Relaxed structures: Ti4Pt3NiGe4

The amount of B in Ti4Pt3NiGe4 was varied, by putting it in place of one Ge atom (4-fold site) in cells of 24 and 12 atoms. In each cell the atoms and the lattice relaxed.

Ti4Pt3NiGe4 (P-4m2), relaxed in r2SCAN+rVV10:
{"group": "P-4m2", "cell": {"a": 4.125, "c": 11.807}, "sites": [["Ge", "2g", 0, 0.5, 0.116], ["Ge", "2g", 0, 0.5, 0.628], ["Ni", "1b", 0.5, 0.5, 0], ["Pt", "1c", 0.5, 0.5, 0.5], ["Pt", "2e", 0, 0, 0.244], ["Ti", "2g", 0, 0.5, 0.3717], ["Ti", "2g", 0, 0.5, 0.8853]]}

Ti4Pt3NiGe4 (P-4m2), relaxed in HSE06:
{"group": "P-4m2", "cell": {"a": 4.129, "c": 11.781}, "sites": [["Ge", "2g", 0, 0.5, 0.1163], ["Ge", "2g", 0, 0.5, 0.6281], ["Ni", "1b", 0.5, 0.5, 0], ["Pt", "1c", 0.5, 0.5, 0.5], ["Pt", "2e", 0, 0, 0.2442], ["Ti", "2g", 0, 0.5, 0.3717], ["Ti", "2g", 0, 0.5, 0.8852]]}

B substituting for Ge (4-fold site) in Ti4Pt3NiGe4 (P-4m2), 12.5% B, relaxed in r2SCAN:
24
Lattice="-4.1047 4.1072 0 -4.1047 -4.1072 0 4.1047 0 11.7823" pbc="T T T"
Ni -2.052 -2.041 0.018
Ni -2.052 2.041 0.018
Ge -4.105 -2.054 1.382
Ti -6.157 0 1.424
Ti -2.052 0 1.4
Ge -4.105 2.054 1.382
Pt -4.17 0 2.933
Pt 0.066 0 2.933
Ti -4.105 -2.054 4.377
B -6.157 0 4.363
Ge -2.052 0 4.374
Ti -4.105 2.054 4.377
Pt -2.052 -2.114 5.833
Pt -2.052 2.114 5.833
Ti -2.052 0 7.349
Ti 2.052 0 7.333
Ge 0 -2.054 7.38
Ge 0 2.054 7.38
Pt -4.093 0 8.892
Pt -0.011 0 8.892
Ti 0 -2.054 10.433
Ge -2.052 0 10.442
Ge 2.052 0 10.422
Ti 0 2.054 10.433

B substituting for Ge (4-fold site) in Ti4Pt3NiGe4 (P-4m2), 12.5% B, relaxed in PBEsol:
24
Lattice="-4.0816 4.085 0 -4.0816 -4.085 0 4.0816 0 11.7396" pbc="T T T"
Ni -2.041 -2.029 0.02
Ni -2.041 2.029 0.02
Ge -4.082 -2.043 1.377
Ti -6.122 0 1.41
Ti -2.041 0 1.397
Ge -4.082 2.043 1.377
Pt -4.155 0 2.926
Pt 0.073 0 2.926
Ti -4.082 -2.043 4.36
B -6.122 0 4.354
Ge -2.041 0 4.359
Ti -4.082 2.043 4.36
Pt -2.041 -2.113 5.805
Pt -2.041 2.113 5.805
Ti -2.041 0 7.317
Ti 2.041 0 7.313
Ge 0 -2.043 7.351
Ge 0 2.043 7.351
Pt -4.069 0 8.861
Pt -0.013 0 8.861
Ti 0 -2.043 10.397
Ge -2.041 0 10.406
Ge 2.041 0 10.388
Ti 0 2.043 10.397

B substituting for Ge (4-fold site) in Ti4Pt3NiGe4 (P-4m2), 12.5% B, relaxed in r2SCAN+rVV10:
24
Lattice="-4.0924 4.0959 0 -4.0924 -4.0959 0 4.0924 0 11.7543" pbc="T T T"
Ni -2.046 -2.035 0.018
Ni -2.046 2.035 0.018
Ge -4.092 -2.048 1.378
Ti -6.139 0 1.416
Ti -2.046 0 1.396
Ge -4.092 2.048 1.378
Pt -4.158 0 2.926
Pt 0.065 0 2.926
Ti -4.092 -2.048 4.366
B -6.139 0 4.362
Ge -2.046 0 4.366
Ti -4.092 2.048 4.366
Pt -2.046 -2.11 5.818
Pt -2.046 2.11 5.818
Ti -2.046 0 7.331
Ti 2.046 0 7.318
Ge 0 -2.048 7.361
Ge 0 2.048 7.361
Pt -4.081 0 8.871
Pt -0.011 0 8.871
Ti 0 -2.048 10.409
Ge -2.046 0 10.416
Ge 2.046 0 10.398
Ti 0 2.048 10.409

B substituting for Ge (4-fold site) in Ti4Pt3NiGe4 (P-4m2), 12.5% B, relaxed in HSE06:
24
Lattice="-4.096 4.0947 0 -4.096 -4.0947 0 4.096 0 11.7429" pbc="T T T"
Ni -2.048 -2.035 0.018
Ni -2.048 2.035 0.018
Ge -4.096 -2.047 1.376
Ti -6.144 0 1.427
Ti -2.048 0 1.397
Ge -4.096 2.047 1.376
Pt -4.159 0 2.923
Pt 0.063 0 2.923
B -6.144 0 4.344
Ti -4.096 -2.047 4.367
Ge -2.048 0 4.357
Ti -4.096 2.047 4.367
Pt -2.048 -2.105 5.815
Pt -2.048 2.105 5.815
Ti -2.048 0 7.326
Ti 2.048 0 7.304
Ge 0 -2.047 7.358
Ge 0 2.047 7.358
Pt -4.085 0 8.861
Pt -0.011 0 8.861
Ti 0 -2.047 10.397
Ge -2.048 0 10.404
Ge 2.048 0 10.383
Ti 0 2.047 10.397

B substituting for Ge (4-fold site) in Ti4Pt3NiGe4 (P-4m2), 25% B, relaxed in r2SCAN:
12
Lattice="4.0685 0 0 0 4.0888 0 0 0 11.6997" pbc="T T T"
Ni 2.034 2.044 0.042
Ge 0 2.044 1.387
Ti 2.034 0 1.469
Pt 0 0 2.971
B 2.034 0 4.329
Ti 0 2.044 4.342
Pt 2.034 2.044 5.734
Ti 2.034 0 7.212
Ge 0 2.044 7.318
Pt 0 0 8.811
Ge 2.034 0 10.373
Ti 0 2.044 10.359

B substituting for Ge (4-fold site) in Ti4Pt3NiGe4 (P-4m2), 25% B, relaxed in PBEsol:
12
Lattice="4.0453 0 0 0 4.0664 0 0 0 11.6542" pbc="T T T"
Ni 2.023 2.033 0.044
Ge 0 2.033 1.383
Ti 2.023 0 1.461
Pt 0 0 2.966
B 2.023 0 4.318
Ti 0 2.033 4.323
Pt 2.023 2.033 5.701
Ti 2.023 0 7.183
Ge 0 2.033 7.285
Pt 0 0 8.777
Ge 2.023 0 10.336
Ti 0 2.033 10.321

B substituting for Ge (4-fold site) in Ti4Pt3NiGe4 (P-4m2), 25% B, relaxed in r2SCAN+rVV10:
12
Lattice="4.0559 0 0 0 4.0761 0 0 0 11.6794" pbc="T T T"
Ni 2.028 2.038 0.041
Ge 0 2.038 1.383
Ti 2.028 0 1.461
Pt 0 0 2.964
B 2.028 0 4.333
Ti 0 2.038 4.334
Pt 2.028 2.038 5.723
Ti 2.028 0 7.202
Ge 0 2.038 7.305
Pt 0 0 8.796
Ti 0 2.038 10.341
Ge 2.028 0 10.354

B substituting for Ge (4-fold site) in Ti4Pt3NiGe4 (P-4m2), 25% B, relaxed in HSE06 (doubtful: this method may have relaxed the cell to another structure than the given one):
12
Lattice="4.06 0 0 0 4.0759 0 0 0 11.6762" pbc="T T T"
Ni 2.03 2.038 0.049
Ge 0 2.038 1.401
Ti 2.03 0 1.472
Pt 0 0 2.982
B 2.03 0 4.166
Ti 0 2.038 4.342
Pt 2.03 2.038 5.745
Ti 2.03 0 7.215
Ge 0 2.038 7.326
Pt 0 0 8.806
Ge 2.03 0 10.36
Ti 0 2.038 10.355
